Computed properties of Sn2AgAu3In2Bi2 (P3m1)

Sn2AgAu3In2Bi2 was modelled from PdAu2InBi (P3m1; itself made from Au3In2 by substitution) by replacing Pd by Sn, then replacing 25% of the Au by Ag in an ordered pattern.

r2SCAN: meta-GGA DFT (our DFT code), gave the structure
PBEsol: plane-wave DFT (our DFT code), relaxed for itself
PET-MAD-S 1.6: machine-learned potential, relaxed for itself

Computing times, on virtual CPUs of a shared AMD EPYC server
Method | k-points | One run
r2SCAN (our DFT code) | 7×7×2 | 88 s on 1 CPU
r2SCAN (VASP) | 7×7×2 | not given
PBEsol (our DFT code) | 7×7×2 | 54 s on 1 CPU
r2SCAN+D3(BJ)-ATM (our DFT code) | 7×7×2 | 64 s on 1 CPU
HSE06 (our DFT code) | 7×7×2 | 2.7 min on 6 CPUs
PET-MAD-S 1.6 | n/a | under 1 s on 1 CPU
One run is the wall time to compute the 10-atom cell from scratch, at fixed geometry with those k-points, plus any analysis of its bands, orbitals and charges, which differs between methods.

The density of states is a broadened average over interpolated bands, and can be 20% or more from the value at the Fermi level itself.

Method | Formation energy (eV/atom) | Volume per atom (Å³) | Density of states within 0.4 eV of E_F (states/eV per atom)
r2SCAN | −0.006 | 28.35 | 0.38
PBEsol | 0.012 | 27.53 | 0.42
PET-MAD-S 1.6 | −0.005 | 28.07 | n/a

It has no band gap in r2SCAN. It has none in HSE06 either.

At 0 K, PET-MAD-S 1.6 finds a vibration that is very soft or unstable.

data_Sn2AgAu3In2Bi2
_symmetry_space_group_name_H-M 'P3m1'
_symmetry_Int_Tables_number 156
_cell_length_a 4.556
_cell_length_b 4.556
_cell_length_c 15.769
_cell_angle_alpha 90
_cell_angle_beta 90
_cell_angle_gamma 120
loop_
_atom_site_label
_atom_site_fract_x
_atom_site_fract_y
_atom_site_fract_z
Sn1 0.3333 0.6667 0.1799
Sn2 0 0 0.4494
In1 0.3333 0.6667 0.659
In2 0 0 0.7941
Ag1 0.3333 0.6667 0.3531
Au1 0 0 0.1195
Au2 0 0 0.6186
Au3 0.6667 0.3333 0.405
Bi1 0.6667 0.3333 0.0384
Bi2 0.3333 0.6667 0.883